Relaxed structures: CsRbNbCl4Br2

A uniaxial stress strained CsRbNbCl4Br2 along [001]. Positive strain is tensile. The atoms and the rest of the lattice relaxed, so that the only stress is the imposed one.

CsRbNbCl4Br2 (I-4m2), -3% uniaxial strain along [001], relaxed in r2SCAN (VASP):
{"group": "I-4m2", "cell": {"a": 7.448, "c": 10.057}, "sites": [["Br", "4e", 0, 0, 0.2562], ["Cl", "8g", 0.2295, 0.2295, 0], ["Cs", "2c", 0, 0.5, 0.25], ["Nb", "2a", 0, 0, 0], ["Rb", "2d", 0, 0.5, 0.75]]}

CsRbNbCl4Br2 (I-4m2), -3% uniaxial strain along [001], relaxed in PBEsol (VASP):
{"group": "I-4m2", "cell": {"a": 7.349, "c": 9.879}, "sites": [["Br", "4e", 0, 0, 0.2586], ["Cl", "8g", 0.2312, 0.2312, 0], ["Cs", "2c", 0, 0.5, 0.25], ["Nb", "2a", 0, 0, 0], ["Rb", "2d", 0, 0.5, 0.75]]}

CsRbNbCl4Br2 (I-4m2), -1.5% uniaxial strain along [001], relaxed in r2SCAN (VASP):
{"group": "I-4m2", "cell": {"a": 7.407, "c": 10.213}, "sites": [["Br", "4e", 0, 0, 0.2528], ["Cl", "8g", 0.2307, 0.2307, 0], ["Cs", "2c", 0, 0.5, 0.25], ["Nb", "2a", 0, 0, 0], ["Rb", "2d", 0, 0.5, 0.75]]}

CsRbNbCl4Br2 (I-4m2), -1.5% uniaxial strain along [001], relaxed in PBEsol (VASP):
{"group": "I-4m2", "cell": {"a": 7.309, "c": 10.031}, "sites": [["Br", "4e", 0, 0, 0.2551], ["Cl", "8g", 0.2323, 0.2323, 0], ["Cs", "2c", 0, 0.5, 0.25], ["Nb", "2a", 0, 0, 0], ["Rb", "2d", 0, 0.5, 0.75]]}

CsRbNbCl4Br2 (I-4m2), +1.5% uniaxial strain along [001], relaxed in r2SCAN (VASP):
{"group": "I-4m2", "cell": {"a": 7.338, "c": 10.524}, "sites": [["Br", "4e", 0, 0, 0.2463], ["Cl", "8g", 0.2326, 0.2326, 0], ["Cs", "2c", 0, 0.5, 0.25], ["Nb", "2a", 0, 0, 0], ["Rb", "2d", 0, 0.5, 0.75]]}

CsRbNbCl4Br2 (I-4m2), +1.5% uniaxial strain along [001], relaxed in PBEsol (VASP):
{"group": "I-4m2", "cell": {"a": 7.242, "c": 10.337}, "sites": [["Br", "4e", 0, 0, 0.2486], ["Cl", "8g", 0.2342, 0.2342, 0], ["Cs", "2c", 0, 0.5, 0.25], ["Nb", "2a", 0, 0, 0], ["Rb", "2d", 0, 0.5, 0.75]]}

CsRbNbCl4Br2 (I-4m2), +3% uniaxial strain along [001], relaxed in r2SCAN (VASP):
{"group": "I-4m2", "cell": {"a": 7.309, "c": 10.679}, "sites": [["Br", "4e", 0, 0, 0.2432], ["Cl", "8g", 0.2334, 0.2334, 0], ["Cs", "2c", 0, 0.5, 0.25], ["Nb", "2a", 0, 0, 0], ["Rb", "2d", 0, 0.5, 0.75]]}

CsRbNbCl4Br2 (I-4m2), +3% uniaxial strain along [001], relaxed in PBEsol (VASP):
{"group": "I-4m2", "cell": {"a": 7.215, "c": 10.49}, "sites": [["Br", "4e", 0, 0, 0.2454], ["Cl", "8g", 0.2349, 0.2349, 0], ["Cs", "2c", 0, 0.5, 0.25], ["Nb", "2a", 0, 0, 0], ["Rb", "2d", 0, 0.5, 0.75]]}

CsRbNbCl4Br2 (I-4m2), +3% uniaxial strain along [001], other dimensions held, relaxed in r2SCAN (VASP):
{"group": "I-4m2", "cell": {"a": 7.37, "c": 10.679}, "sites": [["Br", "4e", 0, 0, 0.2433], ["Cl", "8g", 0.2316, 0.2316, 0], ["Cs", "2c", 0, 0.5, 0.25], ["Nb", "2a", 0, 0, 0], ["Rb", "2d", 0, 0.5, 0.75]]}

CsRbNbCl4Br2 (I-4m2), +3% uniaxial strain along [001], other dimensions held, relaxed in PBEsol (VASP):
{"group": "I-4m2", "cell": {"a": 7.273, "c": 10.49}, "sites": [["Br", "4e", 0, 0, 0.2455], ["Cl", "8g", 0.2332, 0.2332, 0], ["Cs", "2c", 0, 0.5, 0.25], ["Nb", "2a", 0, 0, 0], ["Rb", "2d", 0, 0.5, 0.75]]}
